Relaxed structures: BN

Biaxial strain was applied to BN in the (0001) plane. Positive strain is tensile. The atoms and the rest of the lattice relaxed, so that the only stress is the imposed one.

BN (P63/mmc), +0.5% biaxial strain in the (0001) plane, relaxed in rev-vdW-DF2 (VASP):
{"group": "P6_3/mmc", "cell": {"a": 2.522, "c": 6.553}, "sites": [["B", "2b", 0, 0, 0.25], ["N", "2d", "1/3", "2/3", 0.75]]}

BN (P63/mmc), +1% biaxial strain in the (0001) plane, other dimensions held, relaxed in rev-vdW-DF2 (VASP):
{"group": "P6_3/mmc", "cell": {"a": 2.535, "c": 6.548}, "sites": [["B", "2b", 0, 0, 0.25], ["N", "2d", "1/3", "2/3", 0.75]]}
